Relaxed structures: TaMo6

The crystal structure of TaMo6 was changed from I4/mmm to R-3m or Fmmm. The composition was held, and the atoms and the lattice relaxed within each structure's symmetry.

TaMo6 (I4/mmm), relaxed in PBEsol:
{"group": "I4/mmm", "cell": {"a": 3.147, "c": 22.084}, "sites": [["Mo", "4e", 0, 0, 0.1432], ["Mo", "4e", 0, 0, 0.2845], ["Mo", "4e", 0, 0, 0.4258], ["Ta", "2a", 0, 0, 0]]}

TaMo6 (I4/mmm), relaxed in HISS:
{"group": "I4/mmm", "cell": {"a": 3.146, "c": 22.146}, "sites": [["Mo", "4e", 0, 0, 0.1433], ["Mo", "4e", 0, 0, 0.2844], ["Mo", "4e", 0, 0, 0.4249], ["Ta", "2a", 0, 0, 0]]}

TaMo6 (I4/mmm), relaxed in HSE06:
{"group": "I4/mmm", "cell": {"a": 3.152, "c": 22.177}, "sites": [["Mo", "4e", 0, 0, 0.1432], ["Mo", "4e", 0, 0, 0.2843], ["Mo", "4e", 0, 0, 0.4252], ["Ta", "2a", 0, 0, 0]]}

TaMo6 (R-3m), relaxed in PBEsol:
{"group": "R-3m", "cell": {"a": 4.456, "c": 19.064}, "sites": [["Mo", "6c", 0, 0, 0.1441], ["Mo", "6c", 0, 0, 0.2845], ["Mo", "6c", 0, 0, 0.4285], ["Ta", "3a", 0, 0, 0]]}

TaMo6 (R-3m), relaxed in HISS:
{"group": "R-3m", "cell": {"a": 4.46, "c": 19.106}, "sites": [["Mo", "6c", 0, 0, 0.1446], ["Mo", "6c", 0, 0, 0.2839], ["Mo", "6c", 0, 0, 0.4279], ["Ta", "3a", 0, 0, 0]]}

TaMo6 (R-3m), relaxed in HSE06:
{"group": "R-3m", "cell": {"a": 4.462, "c": 19.172}, "sites": [["Mo", "6c", 0, 0, 0.1444], ["Mo", "6c", 0, 0, 0.284], ["Mo", "6c", 0, 0, 0.4281], ["Ta", "3a", 0, 0, 0]]}

TaMo6 (Fmmm), relaxed in r2SCAN:
{"group": "Fmmm", "cell": {"a": 3.168, "b": 4.496, "c": 31.304}, "sites": [["Mo", "8i", 0, 0, 0.1439], ["Mo", "8i", 0, 0, 0.2855], ["Mo", "8i", 0, 0, 0.4265], ["Ta", "4a", 0, 0, 0]]}

TaMo6 (Fmmm), relaxed in PBEsol:
{"group": "Fmmm", "cell": {"a": 3.147, "b": 4.464, "c": 31.114}, "sites": [["Mo", "8i", 0, 0, 0.1439], ["Mo", "8i", 0, 0, 0.2855], ["Mo", "8i", 0, 0, 0.4264], ["Ta", "4a", 0, 0, 0]]}

TaMo6 (Fmmm), relaxed in HISS:
{"group": "Fmmm", "cell": {"a": 3.149, "b": 4.493, "c": 31.006}, "sites": [["Mo", "8i", 0, 0, 0.1442], ["Mo", "8i", 0, 0, 0.2854], ["Mo", "8i", 0, 0, 0.426], ["Ta", "4a", 0, 0, 0]]}

TaMo6 (Fmmm), relaxed in HSE06:
{"group": "Fmmm", "cell": {"a": 3.157, "b": 4.488, "c": 31.117}, "sites": [["Mo", "8i", 0, 0, 0.1441], ["Mo", "8i", 0, 0, 0.2855], ["Mo", "8i", 0, 0, 0.426], ["Ta", "4a", 0, 0, 0]]}
